Relaxed structures: AuAg2

In AuAg2, every Ag atom was replaced by Li, Zn or Cd. Each began in the structure of AuAg2, and the atoms and the lattice relaxed within its symmetry.

AuAg2 (Immm), relaxed in PBEsol (VASP):
{"group": "Immm", "cell": {"a": 2.864, "b": 4.073, "c": 8.592}, "sites": [["Ag", "4i", 0, 0, 0.3332], ["Au", "2a", 0, 0, 0]]}

AuAg2 (Immm), relaxed in MS-PBEl (VASP):
{"group": "Immm", "cell": {"a": 2.877, "b": 4.113, "c": 8.651}, "sites": [["Ag", "4i", 0, 0, 0.3336], ["Au", "2a", 0, 0, 0]]}

AuAg2 (Immm), relaxed in optB88-vdW (SIESTA):
{"group": "Immm", "cell": {"a": 2.927, "b": 4.13, "c": 8.77}, "sites": [["Ag", "4i", 0, 0, 0.3333], ["Au", "2a", 0, 0, 0]]}

AuLi2 (Immm), relaxed in r2SCAN (VASP):
{"group": "Immm", "cell": {"a": 2.787, "b": 3.949, "c": 8.153}, "sites": [["Au", "2a", 0, 0, 0], ["Li", "4i", 0, 0, 0.3402]]}

AuLi2 (Immm), relaxed in optB88-vdW (SIESTA) (doubtful: it relaxed to a cell whose proportions differ from the given one's by over 8%):
{"group": "Immm", "cell": {"a": 2.983, "b": 3.692, "c": 8.299}, "sites": [["Au", "2a", 0, 0, 0], ["Li", "4i", 0, 0, 0.3422]]}

AuZn2 (Immm), unstable to distortion according to a learned potential, relaxed in MS-PBEl (VASP):
{"group": "Immm", "cell": {"a": 3.256, "b": 3.36, "c": 8.265}, "sites": [["Au", "2a", 0, 0, 0], ["Zn", "4i", 0, 0, 0.3299]]}

AuZn2 (Immm), unstable to distortion according to a learned potential, relaxed in r2SCAN (VASP):
{"group": "Immm", "cell": {"a": 3.249, "b": 3.423, "c": 8.255}, "sites": [["Au", "2a", 0, 0, 0], ["Zn", "4i", 0, 0, 0.3312]]}

AuZn2 (Immm), unstable to distortion according to a learned potential, relaxed in optB88-vdW (SIESTA) (doubtful: it relaxed to a cell whose proportions differ from the given one's by over 8%):
{"group": "Immm", "cell": {"a": 3.038, "b": 3.593, "c": 8.357}, "sites": [["Au", "2a", 0, 0, 0], ["Zn", "4i", 0, 0, 0.3302]]}

AuCd2 (Immm), relaxed in r2SCAN (VASP):
{"group": "Immm", "cell": {"a": 3.631, "b": 3.699, "c": 8.871}, "sites": [["Au", "2a", 0, 0, 0], ["Cd", "4i", 0, 0, 0.3362]]}

AuZn2 (Immm), held on the lattice of AuAg2, relaxed in PBEsol (VASP):
{"group": "Immm", "cell": {"a": 2.864, "b": 4.073, "c": 8.591}, "sites": [["Au", "2a", 0, 0, 0], ["Zn", "4i", 0, 0, "1/3"]]}

AuZn2 (Immm), held on the lattice of AuAg2, relaxed in r2SCAN (VASP):
{"group": "Immm", "cell": {"a": 2.9, "b": 4.122, "c": 8.714}, "sites": [["Au", "2a", 0, 0, 0], ["Zn", "4i", 0, 0, 0.3337]]}

AuZn2 (Immm), held on the lattice of AuAg2, relaxed in optB88-vdW (SIESTA):
{"group": "Immm", "cell": {"a": 2.926, "b": 4.131, "c": 8.77}, "sites": [["Au", "2a", 0, 0, 0], ["Zn", "4i", 0, 0, 0.3318]]}
